Relaxed structures: Pd3Sn2S2

In Pd3Sn2S2, every Pd atom was replaced by Cu or Pt. Each began in the structure of Pd3Sn2S2, and the atoms and the lattice relaxed within its symmetry.

Pd3Sn2S2 (R-3m), relaxed in PBEsol (our DFT code):
{"group": "R-3m", "cell": {"a": 5.844, "c": 13.366}, "sites": [["Pd", "9d", 0, 0.5, 0.5], ["S", "6c", 0, 0, 0.2875], ["Sn", "3a", 0, 0, 0], ["Sn", "3b", 0, 0, 0.5]]}

Pd3Sn2S2 (R-3m), relaxed in SG4 (VASP):
{"group": "R-3m", "cell": {"a": 5.805, "c": 13.392}, "sites": [["Pd", "9d", 0, 0.5, 0.5], ["S", "6c", 0, 0, 0.2886], ["Sn", "3a", 0, 0, 0], ["Sn", "3b", 0, 0, 0.5]]}

Pd3Sn2S2 (R-3m), relaxed in r2SCAN+D3(BJ) (our DFT code):
{"group": "R-3m", "cell": {"a": 5.872, "c": 13.346}, "sites": [["Pd", "9d", 0, 0.5, 0.5], ["S", "6c", 0, 0, 0.2883], ["Sn", "3a", 0, 0, 0], ["Sn", "3b", 0, 0, 0.5]]}

Pd3Sn2S2 (R-3m), relaxed in HSE06 (our DFT code):
{"group": "R-3m", "cell": {"a": 5.942, "c": 13.332}, "sites": [["Pd", "9d", 0, 0.5, 0.5], ["S", "6c", 0, 0, 0.2853], ["Sn", "3a", 0, 0, 0], ["Sn", "3b", 0, 0, 0.5]]}

Pd3Sn2S2 (R-3m), relaxed in LDA (SIESTA):
{"group": "R-3m", "cell": {"a": 5.761, "c": 13.421}, "sites": [["Pd", "9d", 0, 0.5, 0.5], ["S", "6c", 0, 0, 0.2896], ["Sn", "3a", 0, 0, 0], ["Sn", "3b", 0, 0, 0.5]]}

Cu3Sn2S2 (R-3m), relaxed in PBEsol (our DFT code):
{"group": "R-3m", "cell": {"a": 5.534, "c": 13.579}, "sites": [["Cu", "9d", 0, 0.5, 0.5], ["S", "6c", 0, 0, 0.2876], ["Sn", "3a", 0, 0, 0], ["Sn", "3b", 0, 0, 0.5]]}

Cu3Sn2S2 (R-3m), relaxed in SG4 (VASP):
{"group": "R-3m", "cell": {"a": 5.489, "c": 13.607}, "sites": [["Cu", "9d", 0, 0.5, 0.5], ["S", "6c", 0, 0, 0.2898], ["Sn", "3a", 0, 0, 0], ["Sn", "3b", 0, 0, 0.5]]}

Cu3Sn2S2 (R-3m), relaxed in r2SCAN+D3(BJ) (our DFT code):
{"group": "R-3m", "cell": {"a": 5.553, "c": 13.564}, "sites": [["Cu", "9d", 0, 0.5, 0.5], ["S", "6c", 0, 0, 0.2882], ["Sn", "3a", 0, 0, 0], ["Sn", "3b", 0, 0, 0.5]]}

Cu3Sn2S2 (R-3m), relaxed in HSE06 (our DFT code):
{"group": "R-3m", "cell": {"a": 5.62, "c": 13.71}, "sites": [["Cu", "9d", 0, 0.5, 0.5], ["S", "6c", 0, 0, 0.2874], ["Sn", "3a", 0, 0, 0], ["Sn", "3b", 0, 0, 0.5]]}

Cu3Sn2S2 (R-3m), relaxed in LDA (SIESTA):
{"group": "R-3m", "cell": {"a": 5.408, "c": 13.642}, "sites": [["Cu", "9d", 0, 0.5, 0.5], ["S", "6c", 0, 0, 0.292], ["Sn", "3a", 0, 0, 0], ["Sn", "3b", 0, 0, 0.5]]}

Pt3Sn2S2 (R-3m), unstable to distortion according to a learned potential, relaxed in PBEsol (our DFT code):
{"group": "R-3m", "cell": {"a": 6.064, "c": 13.07}, "sites": [["Pt", "9d", 0, 0.5, 0.5], ["S", "6c", 0, 0, 0.282], ["Sn", "3a", 0, 0, 0], ["Sn", "3b", 0, 0, 0.5]]}

Pt3Sn2S2 (R-3m), unstable to distortion according to a learned potential, relaxed in SG4 (VASP):
{"group": "R-3m", "cell": {"a": 6.011, "c": 13.118}, "sites": [["Pt", "9d", 0, 0.5, 0.5], ["S", "6c", 0, 0, 0.2832], ["Sn", "3a", 0, 0, 0], ["Sn", "3b", 0, 0, 0.5]]}

Pt3Sn2S2 (R-3m), unstable to distortion according to a learned potential, relaxed in r2SCAN+D3(BJ) (our DFT code):
{"group": "R-3m", "cell": {"a": 6.105, "c": 12.98}, "sites": [["Pt", "9d", 0, 0.5, 0.5], ["S", "6c", 0, 0, 0.282], ["Sn", "3a", 0, 0, 0], ["Sn", "3b", 0, 0, 0.5]]}

Pt3Sn2S2 (R-3m), unstable to distortion according to a learned potential, relaxed in HSE06 (our DFT code):
{"group": "R-3m", "cell": {"a": 6.167, "c": 12.978}, "sites": [["Pt", "9d", 0, 0.5, 0.5], ["S", "6c", 0, 0, 0.2795], ["Sn", "3a", 0, 0, 0], ["Sn", "3b", 0, 0, 0.5]]}

Pt3Sn2S2 (R-3m), unstable to distortion according to a learned potential, relaxed in LDA (SIESTA):
{"group": "R-3m", "cell": {"a": 5.947, "c": 13.19}, "sites": [["Pt", "9d", 0, 0.5, 0.5], ["S", "6c", 0, 0, 0.2854], ["Sn", "3a", 0, 0, 0], ["Sn", "3b", 0, 0, 0.5]]}

Cu3Sn2S2 (R-3m), held on the lattice of Pd3Sn2S2, relaxed in r2SCAN (our DFT code):
{"group": "R-3m", "cell": {"a": 5.938, "c": 13.381}, "sites": [["Cu", "9d", 0, 0.5, 0.5], ["S", "6c", 0, 0, 0.2752], ["Sn", "3a", 0, 0, 0], ["Sn", "3b", 0, 0, 0.5]]}

Cu3Sn2S2 (R-3m), held on the lattice of Pd3Sn2S2, relaxed in PBEsol (our DFT code):
{"group": "R-3m", "cell": {"a": 5.844, "c": 13.366}, "sites": [["Cu", "9d", 0, 0.5, 0.5], ["S", "6c", 0, 0, 0.2774], ["Sn", "3a", 0, 0, 0], ["Sn", "3b", 0, 0, 0.5]]}

Cu3Sn2S2 (R-3m), held on the lattice of Pd3Sn2S2, relaxed in SG4 (VASP):
{"group": "R-3m", "cell": {"a": 5.805, "c": 13.392}, "sites": [["Cu", "9d", 0, 0.5, 0.5], ["S", "6c", 0, 0, 0.2802], ["Sn", "3a", 0, 0, 0], ["Sn", "3b", 0, 0, 0.5]]}

Cu3Sn2S2 (R-3m), held on the lattice of Pd3Sn2S2, relaxed in r2SCAN+D3(BJ) (our DFT code):
{"group": "R-3m", "cell": {"a": 5.871, "c": 13.348}, "sites": [["Cu", "9d", 0, 0.5, 0.5], ["S", "6c", 0, 0, 0.2781], ["Sn", "3a", 0, 0, 0], ["Sn", "3b", 0, 0, 0.5]]}

Cu3Sn2S2 (R-3m), held on the lattice of Pd3Sn2S2, relaxed in HSE06 (our DFT code):
{"group": "R-3m", "cell": {"a": 5.942, "c": 13.332}, "sites": [["Cu", "9d", 0, 0.5, 0.5], ["S", "6c", 0, 0, 0.2776], ["Sn", "3a", 0, 0, 0], ["Sn", "3b", 0, 0, 0.5]]}

Cu3Sn2S2 (R-3m), held on the lattice of Pd3Sn2S2, relaxed in LDA (SIESTA):
{"group": "R-3m", "cell": {"a": 5.761, "c": 13.421}, "sites": [["Cu", "9d", 0, 0.5, 0.5], ["S", "6c", 0, 0, 0.2813], ["Sn", "3a", 0, 0, 0], ["Sn", "3b", 0, 0, 0.5]]}
